Relaxed structures: SrAg2Al2

In SrAg2Al2, a fraction x of the Sr atoms was replaced by Ca. Every composition used one cell of 20 atoms with 4 of these sites, and the atoms and the lattice relaxed.

SrAg2Al2 (P4/nmm), relaxed in r2SCAN (doubtful: the k-mesh, or the interpolation on it, may be too coarse):
{"group": "P4/nmm", "origin": 2, "cell": {"a": 4.466, "c": 11.029}, "sites": [["Ag", "2a", 0.25, 0.75, 0], ["Ag", "2c", 0.25, 0.25, 0.3663], ["Al", "2b", 0.25, 0.75, 0.5], ["Al", "2c", 0.25, 0.25, 0.1244], ["Sr", "2c", 0.25, 0.25, 0.7503]]}

SrAg2Al2 (P4/nmm), relaxed in PBEsol (doubtful: the k-mesh, or the interpolation on it, may be too coarse):
{"group": "P4/nmm", "origin": 2, "cell": {"a": 4.424, "c": 10.935}, "sites": [["Ag", "2a", 0.25, 0.75, 0], ["Ag", "2c", 0.25, 0.25, 0.3661], ["Al", "2b", 0.25, 0.75, 0.5], ["Al", "2c", 0.25, 0.25, 0.1259], ["Sr", "2c", 0.25, 0.25, 0.7501]]}

SrAg2Al2 (P4/nmm), relaxed in HISS (doubtful: the k-mesh, or the interpolation on it, may be too coarse):
{"group": "P4/nmm", "origin": 2, "cell": {"a": 4.486, "c": 11.096}, "sites": [["Ag", "2a", 0.25, 0.75, 0], ["Ag", "2c", 0.25, 0.25, 0.3651], ["Al", "2b", 0.25, 0.75, 0.5], ["Al", "2c", 0.25, 0.25, 0.1231], ["Sr", "2c", 0.25, 0.25, 0.7498]]}

SrAg2Al2 (P4/nmm), relaxed in HSE06 (doubtful: the k-mesh, or the interpolation on it, may be too coarse):
{"group": "P4/nmm", "origin": 2, "cell": {"a": 4.486, "c": 11.09}, "sites": [["Ag", "2a", 0.25, 0.75, 0], ["Ag", "2c", 0.25, 0.25, 0.3656], ["Al", "2b", 0.25, 0.75, 0.5], ["Al", "2c", 0.25, 0.25, 0.1237], ["Sr", "2c", 0.25, 0.25, 0.7499]]}

Sr3CaAg8Al8 (I4mm), relaxed in PBEsol (doubtful: the k-mesh, or the interpolation on it, may be too coarse):
{"group": "I4mm", "cell": {"a": 6.216, "c": 21.836}, "sites": [["Ag", "2a", 0, 0, 0.0635], ["Ag", "2a", 0, 0, 0.5701], ["Ag", "4b", 0, 0.5, 0.4323], ["Ag", "8c", 0.2453, 0.2453, 0.251], ["Al", "2a", 0, 0, 0.1841], ["Al", "2a", 0, 0, 0.6903], ["Al", "4b", 0, 0.5, 0.3142], ["Al", "8c", 0.2439, 0.2439, 0.499], ["Ca", "2a", 0, 0, 0.3741], ["Sr", "2a", 0, 0, 0.8752], ["Sr", "4b", 0, 0.5, 0.1248]]}

Sr3CaAg8Al8 (I4mm), relaxed in HISS (doubtful: the k-mesh, or the interpolation on it, may be too coarse):
{"group": "I4mm", "cell": {"a": 6.312, "c": 22.091}, "sites": [["Ag", "2a", 0, 0, 0.0619], ["Ag", "2a", 0, 0, 0.5721], ["Ag", "4b", 0, 0.5, 0.4319], ["Ag", "8c", 0.2441, 0.2441, 0.2511], ["Al", "2a", 0, 0, 0.1843], ["Al", "2a", 0, 0, 0.6928], ["Al", "4b", 0, 0.5, 0.3129], ["Al", "8c", 0.2403, 0.2403, 0.499], ["Ca", "2a", 0, 0, 0.374], ["Sr", "2a", 0, 0, 0.8758], ["Sr", "4b", 0, 0.5, 0.1246]]}

Sr3CaAg8Al8 (I4mm), relaxed in HSE06 (doubtful: the k-mesh, or the interpolation on it, may be too coarse):
{"group": "I4mm", "cell": {"a": 6.309, "c": 22.095}, "sites": [["Ag", "2a", 0, 0, 0.0623], ["Ag", "2a", 0, 0, 0.5713], ["Ag", "4b", 0, 0.5, 0.4321], ["Ag", "8c", 0.2446, 0.2446, 0.2511], ["Al", "2a", 0, 0, 0.1844], ["Al", "2a", 0, 0, 0.692], ["Al", "4b", 0, 0.5, 0.3133], ["Al", "8c", 0.2415, 0.2415, 0.4989], ["Ca", "2a", 0, 0, 0.374], ["Sr", "2a", 0, 0, 0.8757], ["Sr", "4b", 0, 0.5, 0.1247]]}

SrCaAg4Al4 (Imma), relaxed in PBEsol (doubtful: the k-mesh, or the interpolation on it, may be too coarse):
{"group": "Imma", "cell": {"a": 6.165, "b": 6.175, "c": 21.845}, "sites": [["Ag", "4e", 0, 0.25, 0.1796], ["Ag", "4e", 0, 0.25, 0.6851], ["Ag", "8f", 0.242, 0, 0.5], ["Al", "4e", 0, 0.25, 0.0615], ["Al", "4e", 0, 0.25, 0.5669], ["Al", "8g", 0.25, 0.0098, 0.25], ["Ca", "4e", 0, 0.25, 0.3755], ["Sr", "4e", 0, 0.25, 0.8746]]}

SrCaAg4Al4 (Imma), relaxed in HISS (doubtful: the k-mesh, or the interpolation on it, may be too coarse):
{"group": "Imma", "cell": {"a": 6.26, "b": 6.28, "c": 22.054}, "sites": [["Ag", "4e", 0, 0.25, 0.178], ["Ag", "4e", 0, 0.25, 0.6863], ["Ag", "8f", 0.2398, 0, 0.5], ["Al", "4e", 0, 0.25, 0.0591], ["Al", "4e", 0, 0.25, 0.5666], ["Al", "8g", 0.25, 0.0147, 0.25], ["Ca", "4e", 0, 0.25, 0.3756], ["Sr", "4e", 0, 0.25, 0.8743]]}

SrCaAg4Al4 (Imma), relaxed in HSE06 (doubtful: the k-mesh, or the interpolation on it, may be too coarse):
{"group": "Imma", "cell": {"a": 6.257, "b": 6.275, "c": 22.059}, "sites": [["Ag", "4e", 0, 0.25, 0.3214], ["Ag", "4e", 0, 0.25, 0.8139], ["Ag", "8f", 0.2405, 0, 0], ["Al", "4e", 0, 0.25, 0.4403], ["Al", "4e", 0, 0.25, 0.9334], ["Al", "8g", 0.25, 0.0135, 0.25], ["Ca", "4e", 0, 0.25, 0.1244], ["Sr", "4e", 0, 0.25, 0.6256]]}

SrCa3Ag8Al8 (I4mm), relaxed in PBEsol (doubtful: the k-mesh, or the interpolation on it, may be too coarse):
{"group": "I4mm", "cell": {"a": 6.113, "c": 21.929}, "sites": [["Ag", "2a", 0, 0, 0.4289], ["Ag", "2a", 0, 0, 0.9339], ["Ag", "4b", 0, 0.5, 0.0678], ["Ag", "8c", 0.2464, 0.2464, 0.751], ["Al", "2a", 0, 0, 0.3131], ["Al", "2a", 0, 0, 0.8181], ["Al", "4b", 0, 0.5, 0.1857], ["Al", "8c", 0.2455, 0.2455, 0.4989], ["Ca", "2a", 0, 0, 0.6249], ["Ca", "4b", 0, 0.5, 0.3749], ["Sr", "2a", 0, 0, 0.1242]]}

SrCa3Ag8Al8 (I4mm), relaxed in HISS (doubtful: the k-mesh, or the interpolation on it, may be too coarse):
{"group": "I4mm", "cell": {"a": 6.211, "c": 22.135}, "sites": [["Ag", "2a", 0, 0, 0.4272], ["Ag", "2a", 0, 0, 0.935], ["Ag", "4b", 0, 0.5, 0.0681], ["Ag", "8c", 0.2449, 0.2449, 0.7511], ["Al", "2a", 0, 0, 0.3107], ["Al", "2a", 0, 0, 0.8182], ["Al", "4b", 0, 0.5, 0.187], ["Al", "8c", 0.2432, 0.2432, 0.4988], ["Ca", "2a", 0, 0, 0.6252], ["Ca", "4b", 0, 0.5, 0.3749], ["Sr", "2a", 0, 0, 0.1242]]}

SrCa3Ag8Al8 (I4mm), relaxed in HSE06 (doubtful: the k-mesh, or the interpolation on it, may be too coarse):
{"group": "I4mm", "cell": {"a": 6.207, "c": 22.131}, "sites": [["Ag", "2a", 0, 0, 0.4348], ["Ag", "2a", 0, 0, 0.9277], ["Ag", "4b", 0, 0.5, 0.0679], ["Ag", "8c", 0.2453, 0.2453, 0.2511], ["Al", "2a", 0, 0, 0.3182], ["Al", "2a", 0, 0, 0.8114], ["Al", "4b", 0, 0.5, 0.1867], ["Al", "8c", 0.2438, 0.2438, 0.9988], ["Ca", "2a", 0, 0, 0.1251], ["Ca", "4b", 0, 0.5, 0.3749], ["Sr", "2a", 0, 0, 0.6242]]}

CaAg2Al2 (P4/nmm), relaxed in r2SCAN:
{"group": "P4/nmm", "origin": 2, "cell": {"a": 4.323, "c": 11.048}, "sites": [["Ag", "2a", 0.25, 0.75, 0], ["Ag", "2c", 0.25, 0.25, 0.6372], ["Al", "2b", 0.25, 0.75, 0.5], ["Al", "2c", 0.25, 0.25, 0.8693], ["Ca", "2c", 0.25, 0.25, 0.2509]]}

CaAg2Al2 (P4/nmm), relaxed in PBEsol:
{"group": "P4/nmm", "origin": 2, "cell": {"a": 4.287, "c": 10.984}, "sites": [["Ag", "2a", 0.25, 0.75, 0], ["Ag", "2c", 0.25, 0.25, 0.3625], ["Al", "2b", 0.25, 0.75, 0.5], ["Al", "2c", 0.25, 0.25, 0.1313], ["Ca", "2c", 0.25, 0.25, 0.7494]]}

CaAg2Al2 (P4/nmm), relaxed in HISS:
{"group": "P4/nmm", "origin": 2, "cell": {"a": 4.339, "c": 11.159}, "sites": [["Ag", "2a", 0.25, 0.75, 0], ["Ag", "2c", 0.25, 0.25, 0.3616], ["Al", "2b", 0.25, 0.75, 0.5], ["Al", "2c", 0.25, 0.25, 0.1301], ["Ca", "2c", 0.25, 0.25, 0.7488]]}

CaAg2Al2 (P4/nmm), relaxed in HSE06:
{"group": "P4/nmm", "origin": 2, "cell": {"a": 4.341, "c": 11.135}, "sites": [["Ag", "2a", 0.25, 0.75, 0], ["Ag", "2c", 0.25, 0.25, 0.638], ["Al", "2b", 0.25, 0.75, 0.5], ["Al", "2c", 0.25, 0.25, 0.8697], ["Ca", "2c", 0.25, 0.25, 0.251]]}
